Relaxed structures: NbOBrI2

In NbOBrI2, one Nb atom in 6 was replaced by Zr or Mo. All runs used one cell of 30 atoms, in which the atoms and the lattice relaxed.

NbOBrI2 (C2/m), relaxed in r2SCAN+rVV10:
{"group": "C2/m", "cell": {"a": 14.075, "b": 3.846, "c": 12.168, "beta": 117.63}, "sites": [["Br", "4i", 0.1815, 0.5, 0.7174], ["I", "4i", 0.0995, 0, 0.4044], ["I", "4i", 0.1088, 0, 0.9519], ["Nb", "4i", 0.1229, 0, 0.1996], ["O", "4i", 0.1142, 0.5, 0.1884]]}

NbOBrI2 (C2/m), relaxed in rVV10:
{"group": "C2/m", "cell": {"a": 14.009, "b": 3.887, "c": 12.178, "beta": 117.28}, "sites": [["Br", "4i", 0.1774, 0.5, 0.7156], ["I", "4i", 0.1002, 0, 0.4092], ["I", "4i", 0.1106, 0, 0.9509], ["Nb", "4i", 0.1238, 0, 0.2016], ["O", "4i", 0.1157, 0.5, 0.1911]]}

Zr substituting for Nb in NbOBrI2 (C2/m), 1 in 6, relaxed in r2SCAN+rVV10:
30
Lattice="-7.0932 -5.7446 -0.2589 -7.0932 5.7446 -0.2589 6.0024 0 -10.6769" pbc="T T T"
I -2.952 -1.898 -10.486
I -2.952 1.898 -10.486
I 4.104 0 -10.259
O -0.627 -3.741 -8.983
Zr -7.574 0 -9.006
O -0.634 0 -8.975
O -0.627 3.741 -8.983
Nb -0.49 -1.909 -8.719
Nb -0.49 1.909 -8.719
Br -5.294 0 -7.923
Br 1.734 -1.881 -7.725
Br 1.734 1.881 -7.725
I -9.239 0 -6.776
I -2.065 -1.901 -6.566
I -2.065 1.901 -6.566
I -6.096 -1.911 -4.576
I -6.096 1.911 -4.576
I 0.981 0 -4.344
Br -9.892 -1.925 -3.452
Br -9.892 1.925 -3.452
Br -2.796 0 -3.226
Nb -7.678 -1.915 -2.423
Nb -7.678 1.915 -2.423
O -7.588 -3.832 -2.282
O -7.596 0 -2.287
O -7.588 3.832 -2.282
Nb -0.588 0 -2.173
I -12.316 0 -1.048
I -5.25 -1.897 -0.742
I -5.25 1.897 -0.742

Zr substituting for Nb in NbOBrI2 (C2/m), 1 in 6, relaxed in rVV10:
30
Lattice="-7.0662 -5.806 -0.2651 -7.0662 5.806 -0.2651 5.9715 0 -10.7132" pbc="T T T"
I -2.98 -1.919 -10.519
I -2.98 1.919 -10.519
I 4.053 0 -10.283
O -0.622 -3.786 -8.99
Zr -7.542 0 -9.02
O -0.628 0 -8.978
O -0.622 3.786 -8.99
Nb -0.489 -1.93 -8.728
Nb -0.489 1.93 -8.728
Br -5.23 0 -7.935
Br 1.769 -1.902 -7.731
Br 1.769 1.902 -7.731
I -9.218 0 -6.763
I -2.073 -1.925 -6.542
I -2.073 1.925 -6.542
I -6.061 -1.931 -4.647
I -6.061 1.931 -4.647
I 0.993 0 -4.403
Br -9.905 -1.946 -3.501
Br -9.905 1.946 -3.501
Br -2.837 0 -3.263
Nb -7.658 -1.936 -2.46
Nb -7.658 1.936 -2.46
O -7.574 -3.873 -2.327
O -7.581 0 -2.331
O -7.574 3.873 -2.327
Nb -0.595 0 -2.2
I -12.241 0 -1.067
I -5.202 -1.919 -0.759
I -5.202 1.919 -0.759

Mo substituting for Nb in NbOBrI2 (C2/m), 1 in 6, spin-polarized, relaxed in r2SCAN+rVV10:
30
Lattice="-7.0254 -5.7457 -0.2442 -7.0254 5.7457 -0.2442 5.9621 0 -10.5806" pbc="T T T"
I -2.881 -1.918 -10.36
I -2.881 1.918 -10.36
I 4.143 0 -10.092
Mo -7.581 0 -8.964
O -0.582 -3.868 -8.798
O -0.568 0 -8.769
O -0.582 3.868 -8.798
Nb -0.526 -1.921 -8.679
Nb -0.526 1.921 -8.679
Br -5.369 0 -7.864
Br 1.713 -1.952 -7.685
Br 1.713 1.952 -7.685
I -9.052 0 -6.742
I -2.087 -1.946 -6.521
I -2.087 1.946 -6.521
I -6.007 -1.908 -4.569
I -6.007 1.908 -4.569
I 1.027 0 -4.314
Br -9.811 -1.906 -3.399
Br -9.811 1.906 -3.399
Br -2.784 0 -3.131
Nb -7.565 -1.914 -2.424
Nb -7.565 1.914 -2.424
O -7.5 -3.828 -2.271
O -7.494 0 -2.264
O -7.5 3.828 -2.271
Nb -0.531 0 -2.155
I -12.232 0 -0.92
I -5.199 -1.923 -0.704
I -5.199 1.923 -0.704

Mo substituting for Nb in NbOBrI2 (C2/m), 1 in 6, spin-polarized, relaxed in rVV10:
30
Lattice="-6.9936 -5.8061 -0.2495 -6.9936 5.8061 -0.2495 5.9286 0 -10.6185" pbc="T T T"
I -2.906 -1.938 -10.39
I -2.906 1.938 -10.39
I 4.088 0 -10.124
Mo -7.547 0 -8.984
O -0.574 -3.907 -8.802
O -0.561 0 -8.774
O -0.574 3.907 -8.802
Nb -0.523 -1.941 -8.69
Nb -0.523 1.941 -8.69
Br -5.294 0 -7.876
Br 1.753 -1.971 -7.688
Br 1.753 1.971 -7.688
I -9.04 0 -6.73
I -2.091 -1.965 -6.492
I -2.091 1.965 -6.492
I -5.97 -1.925 -4.64
I -5.97 1.925 -4.64
I 1.031 0 -4.388
Br -9.817 -1.922 -3.445
Br -9.817 1.922 -3.445
Br -2.825 0 -3.178
Nb -7.537 -1.935 -2.456
Nb -7.537 1.935 -2.456
O -7.478 -3.869 -2.316
O -7.47 0 -2.303
O -7.478 3.869 -2.316
Nb -0.538 0 -2.193
I -12.151 0 -0.942
I -5.143 -1.944 -0.717
I -5.143 1.944 -0.717
